Computed properties of Al2PAs (Ima2)

This crystal was built from Al2PAs (R3m; itself made from GaP by substitution) by rearranging the P and As atoms into a pattern of space group Ima2.

Method
Our DFT code relaxed the cell in r2SCAN, with our DFT code's soft PAW datasets, plane waves to 500 eV, Gaussian smearing of 0.02 eV. That geometry also served for the hybrid PBE0@PBE (GPAW) and TPSS (VASP). A copy was also relaxed with the machine-learned potential PET-OMAD-S.

The formation energy's elemental references include orthorhombic P.

Structure
{"space_group": "Ima2 (No. 46)", "abc_angstrom": [7.887, 7.888, 11.153], "angles": [90, 90, 90], "sites": [["Al", "4b", 0.25, 0.0039, 0.2546], ["Al", "8c", 0.0041, 0.2547, 0.0023], ["Al", "4b", 0.25, 0.4958, 0.2499], ["P", "4b", 0.25, 0.2496, 0.1273], ["P", "4a", 0, 0, 0.3771], ["As", "4b", 0.75, 0.2495, 0.1273], ["As", "4a", 0, 0, 0.8776]]}

Properties
Property | Method and value
Band gap (eV) | r2SCAN gives 1.62, PBE0@PBE gives 2.61, TPSS gives 1.34
Formation energy (eV/atom) | r2SCAN gives −0.684, PET-OMAD-S gives −0.493
Volume per atom (Å³) | r2SCAN gives 21.68, PET-OMAD-S gives 21.63
Mean static permittivity | r2SCAN gives 9.9
Bulk modulus (GPa) | r2SCAN gives 83, PET-OMAD-S gives 76
Harmonic-mean electron mass (m_e) | r2SCAN gives 0.304, TPSS gives 0.297

In r2SCAN the gap is direct in this ordered cell; the valence edge is mainly As p and P p; the conduction edge is mainly Al p and As s.

Stability
At 0 K, r2SCAN finds no imaginary vibration at the zone centre.

Computing times, on virtual CPUs of a shared Intel Xeon (Granite Rapids) server
Method | k-points | One run
r2SCAN (our DFT code) | 4×4×4 | 4.3 min on 1 CPU
r2SCAN (VASP) | 4×4×4 | not given
TPSS (VASP) | 4×4×4 | not given
PBE0@PBE (GPAW) | 2×2×2 | not given
PET-OMAD-S | n/a | under 1 s on 1 CPU
One run is the wall time to compute the 16-atom cell from scratch, at fixed geometry with those k-points, plus any analysis of its bands, orbitals and charges, which differs between methods.